Crystal record: K2VGe3O9 (P63/m)

The starting structure is that of Cs2TiGe3O9 (P63/m), with Ti replaced by V, and Cs replaced by K.

Method
VASP relaxed the atoms and the lattice in PBE+U, with PBE PAW potentials (O, K_sv, V_pv, Ge_d), a 520 eV cutoff, Gaussian smearing of 0.05 eV, U = 3.25 eV on V d and 4×4×2 k-points along the computed cell's own vectors. r2SCAN was run once at that geometry, with no U, from the same starting spins. The spins are collinear and spin–orbit coupling is left out, so no moment has an orbital part. An atom's moment is the part within a sphere round it, so the atoms' moments needn't add up to the cell's. In a test, such moments on V to Ni lay typically 0.2 to 0.4 μB from measured ordered moments. In a test, a search of spin orders like the one below ended with antiparallel spins for three in four known antiferromagnets, and with parallel ones for seven in eight ferromagnets.

Computing times, on virtual CPUs of a shared Intel Xeon server
Method | k-points | Work | Runs | Total CPU time
PBE+U (VASP) | 4×4×2 | 1 cell of 30 atoms, relaxed | 5 | 2.6 h
r2SCAN (VASP) | 4×4×2 | 1 cell of 30 atoms, fixed geometry | 1 | 60 min
A total includes any relaxation, mostly from another method's geometry, and further runs for band edges, spin states, other properties or references, whose cells and meshes can differ.

The PBE+U formation energy is against the pure elements, each relaxed by the same method but with no U on V. It includes the fitted corrections of Wang et al. (2021) that the Materials Project uses: −0.687 eV for each O and −1.700 eV for each V. In a test on known compounds, such values lay typically 0.05 eV per atom from measured enthalpies, and over 0.18 in one case of ten. It doesn't show whether the crystal is stable against other compounds.

Results
Property | Method and value
Net spin moment of the 30-atom cell | PBE+U gives 0.00 μB, r2SCAN gives 0.01 μB
Formation energy | PBE+U gives −2.226 eV/atom
Volume | PBE+U gives 14.77 Å³ per atom

In PBE+U the state given has antiparallel spins that cancel, and a gap at the computed k-points. Its spins started with sizes of 3 μB on V. The crystal was first relaxed from a start with parallel spins, and one other pattern of signs was then tried at that geometry. That lay 5 meV per atom of V below the first state, so it was relaxed in its turn and is the one given. The first had parallel spins, with a net moment of 2.00 μB for this cell. So small a difference leaves the true order open. The relaxation kept the symmetry of the atoms and their starting spins. Any distortions of under 0.02 Å were then averaged out.

Structure
The crystal is hexagonal (P63/m). Its 30-atom cell in JSON:
{"lattice_angstrom": [[7.0041, 0.0, 0.0], [-3.502, 6.0657, 0.0], [0.0, 0.0, 10.4299]], "species": ["O", "O", "O", "O", "O", "O", "O", "O", "O", "O", "O", "O", "O", "O", "O", "O", "O", "O", "K", "K", "K", "K", "V", "V", "Ge", "Ge", "Ge", "Ge", "Ge", "Ge"], "fractional": [[0.2303, 0.9938, 0.8962], [0.2366, 0.2303, 0.3962], [0.9938, 0.7634, 0.3962], [0.0062, 0.2366, 0.8962], [0.7634, 0.7697, 0.8962], [0.7697, 0.0062, 0.3962], [0.7697, 0.0062, 0.1038], [0.7634, 0.7697, 0.6038], [0.0062, 0.2366, 0.6038], [0.9938, 0.7634, 0.1038], [0.2366, 0.2303, 0.1038], [0.2303, 0.9938, 0.6038], [0.0595, 0.5842, 0.75], [0.4753, 0.0595, 0.25], [0.5842, 0.5247, 0.25], [0.4158, 0.4753, 0.75], [0.5247, 0.9405, 0.75], [0.9405, 0.4158, 0.25], [0.6667, 0.3333, 0.9412], [0.3333, 0.6667, 0.4412], [0.3333, 0.6667, 0.0588], [0.6667, 0.3333, 0.5588], [0.0, 0.0, 0.0], [0.0, 0.0, 0.5], [0.8764, 0.6369, 0.25], [0.7605, 0.1236, 0.25], [0.3631, 0.2395, 0.25], [0.2395, 0.8764, 0.75], [0.6369, 0.7605, 0.75], [0.1236, 0.3631, 0.75]]}

Spin moments in μB, in the same order of atoms:
PBE+U: −0.01 0.01 0.01 −0.01 −0.01 0.01 −0.01 0.01 0.01 −0.01 −0.01 0.01 0.00 0.00 0.00 0.00 0.00 0.00 0.00 0.00 0.00 0.00 1.00 −1.00 0.00 0.00 0.00 0.00 0.00 0.00
r2SCAN: 0.01 −0.01 −0.01 0.01 0.01 −0.01 0.01 −0.01 −0.01 0.01 0.01 −0.01 0.00 0.00 0.00 0.00 0.00 0.00 0.00 0.00 0.00 0.00 −0.98 0.98 0.00 0.00 0.00 0.00 0.00 0.00